VFeZn12 (Cmmm)

The starting structure is that of MnFeAl12 (Amm2), with Mn replaced by V, and Al replaced by Zn.

Method
VASP relaxed the atoms and the lattice in PBE, with PBE PAW potentials (V_pv, Fe_pv, Zn), a 520 eV cutoff, Gaussian smearing of 0.1 eV and 4×5×5 k-points along the computed cell's own vectors. The spins are collinear and spin–orbit coupling is left out, so no moment has an orbital part. An atom's moment is the part within a sphere round it, so the atoms' moments needn't add up to the cell's. In a test, such moments on V to Ni lay typically 0.2 to 0.4 μB from measured ordered moments. In a test, a search of spin orders like the one below ended with antiparallel spins for three in four known antiferromagnets, and with parallel ones for seven in eight ferromagnets.

Computing times, on virtual CPUs of a shared server
Method | k-points | Work | Runs | Total CPU time
PBE (VASP) | 4×5×5 | 1 cell of 14 atoms, relaxed | 7 | 5.3 h
A total includes any relaxation, mostly from another method's geometry, and further runs for band edges, spin states, other properties or references, whose cells and meshes can differ.

The atoms moved far, or the cell changed much in shape, as it relaxed. So its bonds may not be those of the starting structure. The PBE formation energy is against the pure elements, each relaxed by the same method, and has no fitted corrections. In a test on known compounds, such values lay typically 0.05 eV per atom from measured enthalpies, and over 0.18 in one case of ten.

Results
Property | Method and value
Net spin moment of the 14-atom cell | PBE gives 4.11 μB
Formation energy | PBE gives 0.065 eV/atom
Volume | PBE gives 15.58 Å³ per atom

In PBE the state given has parallel spins, and no gap or one of under 0.1 eV. Its spins started with sizes of 2.5 μB on V and 3 μB on Fe. The crystal was first relaxed from a start with parallel spins, and two other patterns of signs were then tried at that geometry. The first state is the one given. The nearest other had antiparallel spins that cancel, and lay 50 meV per atom of Fe or V above it. An order that wasn't tried may lie lower. The relaxation kept the symmetry of the atoms and their starting spins. Any distortions of under 0.02 Å were then averaged out. The crystal started in the space group Amm2 and ended in Cmmm.

As the formation energy is positive, the crystal is unstable against its elements in this method.

Structure
The crystal is orthorhombic (Cmmm). Its 14-atom cell in fractional coordinates:
a, b, c = 8.007, 5.268, 5.268 Å; α, β, γ = 101.09°, 90°, 90°
V 0.5 0.5 0.5
Fe 0 0.5 0.5
Zn 0 0 0.5
Zn 0.5 0.5 0
Zn 0.5 0 0.5
Zn 0 0.5 0
Zn 0.2489 0.713 0.287
Zn 0.7511 0.713 0.287
Zn 0.2489 0.287 0.713
Zn 0.7511 0.287 0.713
Zn 0.239 0.2014 0.2014
Zn 0.239 0.7986 0.7986
Zn 0.761 0.2014 0.2014
Zn 0.761 0.7986 0.7986

Spin moments in μB, in the same order of atoms:
PBE: 1.97 2.01 −0.03 0.01 0.01 −0.03 −0.01 −0.01 −0.01 −0.01 −0.01 −0.01 −0.01 −0.01